Relaxed structures: C12H9NOS2

Hydrostatic pressure was applied to C12H9NOS2. The atoms and the lattice relaxed at each pressure.

C12H9NOS2 (P21/c), relaxed in r2SCAN+D3(BJ) (our DFT code) (doubtful: two programs disagree under rVV10):
{"group": "P2_1/c", "cell": {"a": 6.816, "b": 7.191, "c": 21.918, "beta": 93.4}, "sites": [["C", "4e", 0.0914, 0.5563, 0.832], ["C", "4e", 0.0988, 0.0603, 0.8013], ["C", "4e", 0.1789, 0.1209, 0.7477], ["C", "4e", 0.1963, 0.7476, 0.5034], ["C", "4e", 0.2079, 0.0891, 0.8558], ["C", "4e", 0.2365, 0.198, 0.6516], ["C", "4e", 0.3662, 0.2094, 0.7481], ["C", "4e", 0.3931, 0.1787, 0.8577], ["C", "4e", 0.3983, 0.2427, 0.1864], ["C", "4e", 0.4242, 0.2351, 0.9713], ["C", "4e", 0.4723, 0.2373, 0.8037], ["C", "4e", 0.4989, 0.7091, 0.5835], ["H", "4e", 0.0441, 0.0059, 0.199], ["H", "4e", 0.0929, 0.5176, 0.88], ["H", "4e", 0.1341, 0.0631, 0.3056], ["H", "4e", 0.1507, 0.0403, 0.898], ["H", "4e", 0.1967, 0.6684, 0.8264], ["H", "4e", 0.1991, 0.2099, 0.6033], ["H", "4e", 0.2684, 0.2408, 0.9784], ["H", "4e", 0.3877, 0.6908, 0.1951], ["H", "4e", 0.4766, 0.6712, 0.33], ["N", "4e", 0.1048, 0.1142, 0.6881], ["O", "4e", 0.0329, 0.7424, 0.9784], ["S", "4e", 0.2427, 0.7092, 0.5825], ["S", "4e", 0.4171, 0.733, 0.9655]]}

C12H9NOS2 (P21/c), relaxed in rVV10 (VASP) (doubtful: two programs disagree under rVV10):
{"group": "P2_1/c", "cell": {"a": 6.773, "b": 7.114, "c": 21.877, "beta": 92.95}, "sites": [["C", "4e", 0.0935, 0.5551, 0.8323], ["C", "4e", 0.0994, 0.0577, 0.802], ["C", "4e", 0.1811, 0.1177, 0.7476], ["C", "4e", 0.1872, 0.7494, 0.003], ["C", "4e", 0.2097, 0.087, 0.8567], ["C", "4e", 0.2407, 0.1958, 0.6506], ["C", "4e", 0.3713, 0.2068, 0.7477], ["C", "4e", 0.3977, 0.1774, 0.8582], ["C", "4e", 0.4046, 0.2453, 0.1855], ["C", "4e", 0.4288, 0.2367, 0.9725], ["C", "4e", 0.4784, 0.2354, 0.8035], ["C", "4e", 0.4932, 0.7094, 0.5829], ["H", "4e", 0.0459, 0.0083, 0.1979], ["H", "4e", 0.0956, 0.5162, 0.8808], ["H", "4e", 0.1387, 0.0658, 0.3057], ["H", "4e", 0.151, 0.0385, 0.8994], ["H", "4e", 0.1985, 0.6705, 0.8263], ["H", "4e", 0.2031, 0.2085, 0.6021], ["H", "4e", 0.271, 0.2424, 0.9802], ["H", "4e", 0.3795, 0.692, 0.1957], ["H", "4e", 0.4682, 0.6735, 0.3313], ["N", "4e", 0.1062, 0.1113, 0.6877], ["O", "4e", 0.0201, 0.7383, 0.9778], ["S", "4e", 0.2335, 0.7098, 0.5826], ["S", "4e", 0.4107, 0.7295, 0.9641]]}

C12H9NOS2 (P21/c), relaxed in LDA (SIESTA):
{"group": "P2_1/c", "cell": {"a": 6.636, "b": 6.843, "c": 21.492, "beta": 92.69}, "sites": [["C", "4e", 0.0918, 0.0543, 0.8036], ["C", "4e", 0.095, 0.5532, 0.8334], ["C", "4e", 0.1789, 0.118, 0.7484], ["C", "4e", 0.1799, 0.7421, 0.0003], ["C", "4e", 0.2023, 0.085, 0.86], ["C", "4e", 0.241, 0.2026, 0.65], ["C", "4e", 0.3722, 0.2138, 0.7492], ["C", "4e", 0.3938, 0.1814, 0.8621], ["C", "4e", 0.4081, 0.2336, 0.186], ["C", "4e", 0.4291, 0.2374, 0.9796], ["C", "4e", 0.4788, 0.2451, 0.8066], ["C", "4e", 0.494, 0.7127, 0.5783], ["H", "4e", 0.0611, 0.0157, 0.1969], ["H", "4e", 0.0937, 0.5105, 0.8838], ["H", "4e", 0.1392, 0.0326, 0.9045], ["H", "4e", 0.1445, 0.0752, 0.3056], ["H", "4e", 0.1982, 0.2178, 0.5993], ["H", "4e", 0.2065, 0.6758, 0.828], ["H", "4e", 0.2635, 0.2417, 0.9891], ["H", "4e", 0.3745, 0.6733, 0.1918], ["H", "4e", 0.4602, 0.6523, 0.3311], ["N", "4e", 0.1051, 0.1121, 0.6874], ["O", "4e", 0.007, 0.7298, 0.9761], ["S", "4e", 0.2315, 0.7185, 0.5804], ["S", "4e", 0.4015, 0.7256, 0.9583]]}

C12H9NOS2 (P21/c), at 1 GPa, relaxed in r2SCAN+D3(BJ) (our DFT code):
{"group": "P2_1/c", "cell": {"a": 6.737, "b": 6.902, "c": 21.552, "beta": 92.78}, "sites": [["C", "4e", 0.095, 0.5588, 0.8325], ["C", "4e", 0.0953, 0.0602, 0.8027], ["C", "4e", 0.1793, 0.1178, 0.7478], ["C", "4e", 0.1886, 0.7482, 0.5023], ["C", "4e", 0.2054, 0.0898, 0.8578], ["C", "4e", 0.2416, 0.1935, 0.6499], ["C", "4e", 0.3707, 0.2055, 0.7477], ["C", "4e", 0.3949, 0.1783, 0.859], ["C", "4e", 0.4057, 0.2479, 0.1849], ["C", "4e", 0.4281, 0.2372, 0.9743], ["C", "4e", 0.4777, 0.2345, 0.8038], ["C", "4e", 0.4955, 0.7098, 0.5818], ["H", "4e", 0.0512, 0.0044, 0.1971], ["H", "4e", 0.0973, 0.5134, 0.8808], ["H", "4e", 0.1455, 0.0427, 0.901], ["H", "4e", 0.1458, 0.0597, 0.3044], ["H", "4e", 0.1945, 0.6818, 0.8279], ["H", "4e", 0.2045, 0.2055, 0.6009], ["H", "4e", 0.2707, 0.2434, 0.9823], ["H", "4e", 0.3788, 0.6944, 0.1955], ["H", "4e", 0.4661, 0.6767, 0.3321], ["N", "4e", 0.1056, 0.1104, 0.6875], ["O", "4e", 0.0226, 0.7426, 0.9777], ["S", "4e", 0.2371, 0.7084, 0.5823], ["S", "4e", 0.4101, 0.7299, 0.9625]]}

C12H9NOS2 (P21/c), at 1 GPa, relaxed in HSE06+D3(BJ) (our DFT code):
{"group": "P2_1/c", "cell": {"a": 6.715, "b": 6.936, "c": 21.595, "beta": 92.99}, "sites": [["C", "4e", 0.0953, 0.5588, 0.8322], ["C", "4e", 0.0956, 0.0609, 0.8026], ["C", "4e", 0.1789, 0.1186, 0.7479], ["C", "4e", 0.1872, 0.7487, 0.5031], ["C", "4e", 0.2061, 0.0901, 0.8574], ["C", "4e", 0.24, 0.1938, 0.6506], ["C", "4e", 0.3701, 0.2062, 0.748], ["C", "4e", 0.3954, 0.1783, 0.8588], ["C", "4e", 0.4044, 0.2473, 0.1852], ["C", "4e", 0.4295, 0.2377, 0.9735], ["C", "4e", 0.4775, 0.2349, 0.804], ["C", "4e", 0.4945, 0.71, 0.5821], ["H", "4e", 0.0512, 0.0035, 0.1973], ["H", "4e", 0.0973, 0.5124, 0.8802], ["H", "4e", 0.1463, 0.0431, 0.9004], ["H", "4e", 0.1467, 0.0588, 0.3041], ["H", "4e", 0.1959, 0.6807, 0.8282], ["H", "4e", 0.2028, 0.2058, 0.6016], ["H", "4e", 0.2718, 0.2438, 0.9816], ["H", "4e", 0.3787, 0.6942, 0.1953], ["H", "4e", 0.4673, 0.6762, 0.3317], ["N", "4e", 0.1048, 0.1112, 0.6878], ["O", "4e", 0.0209, 0.7419, 0.9786], ["S", "4e", 0.2359, 0.7088, 0.5824], ["S", "4e", 0.4073, 0.7292, 0.9634]]}

C12H9NOS2 (P21/c), at 2 GPa, relaxed in r2SCAN+D3(BJ) (our DFT code):
{"group": "P2_1/c", "cell": {"a": 6.692, "b": 6.704, "c": 21.314, "beta": 92.43}, "sites": [["C", "4e", 0.0922, 0.0611, 0.8036], ["C", "4e", 0.0973, 0.5611, 0.8329], ["C", "4e", 0.1789, 0.1158, 0.7479], ["C", "4e", 0.1837, 0.747, 0.5019], ["C", "4e", 0.2033, 0.091, 0.859], ["C", "4e", 0.2443, 0.1894, 0.6487], ["C", "4e", 0.3733, 0.2021, 0.7474], ["C", "4e", 0.3958, 0.1776, 0.8597], ["C", "4e", 0.41, 0.2475, 0.6838], ["C", "4e", 0.4308, 0.2379, 0.9761], ["C", "4e", 0.4811, 0.2314, 0.8038], ["C", "4e", 0.4932, 0.7091, 0.5809], ["H", "4e", 0.0568, 0.0017, 0.1958], ["H", "4e", 0.1003, 0.5093, 0.8812], ["H", "4e", 0.1417, 0.0457, 0.9029], ["H", "4e", 0.1546, 0.0551, 0.3033], ["H", "4e", 0.1914, 0.6928, 0.8296], ["H", "4e", 0.2074, 0.2014, 0.5993], ["H", "4e", 0.2727, 0.2447, 0.9847], ["H", "4e", 0.3727, 0.699, 0.196], ["H", "4e", 0.4597, 0.6819, 0.3335], ["N", "4e", 0.1056, 0.1076, 0.6869], ["O", "4e", 0.016, 0.7447, 0.9775], ["S", "4e", 0.234, 0.7059, 0.5824], ["S", "4e", 0.4048, 0.7286, 0.9609]]}

C12H9NOS2 (P21/c), at 2 GPa, relaxed in HSE06+D3(BJ) (our DFT code):
{"group": "P2_1/c", "cell": {"a": 6.672, "b": 6.724, "c": 21.335, "beta": 92.61}, "sites": [["C", "4e", 0.0925, 0.0618, 0.8035], ["C", "4e", 0.098, 0.561, 0.8328], ["C", "4e", 0.1783, 0.1168, 0.7479], ["C", "4e", 0.1819, 0.7476, 0.5026], ["C", "4e", 0.2041, 0.0914, 0.8586], ["C", "4e", 0.2427, 0.1895, 0.6491], ["C", "4e", 0.3725, 0.2026, 0.7474], ["C", "4e", 0.3965, 0.1778, 0.8594], ["C", "4e", 0.4086, 0.2479, 0.6839], ["C", "4e", 0.4328, 0.2387, 0.9754], ["C", "4e", 0.4809, 0.232, 0.8038], ["C", "4e", 0.4919, 0.7094, 0.5812], ["H", "4e", 0.0568, 0.0008, 0.196], ["H", "4e", 0.1006, 0.5059, 0.8807], ["H", "4e", 0.1425, 0.0463, 0.9024], ["H", "4e", 0.157, 0.0526, 0.3028], ["H", "4e", 0.1925, 0.6924, 0.8308], ["H", "4e", 0.2057, 0.2013, 0.5996], ["H", "4e", 0.2744, 0.2455, 0.9841], ["H", "4e", 0.3726, 0.6986, 0.196], ["H", "4e", 0.4609, 0.6817, 0.3335], ["N", "4e", 0.1045, 0.1084, 0.6872], ["O", "4e", 0.0141, 0.744, 0.9785], ["S", "4e", 0.2325, 0.7063, 0.5825], ["S", "4e", 0.4017, 0.7279, 0.9617]]}
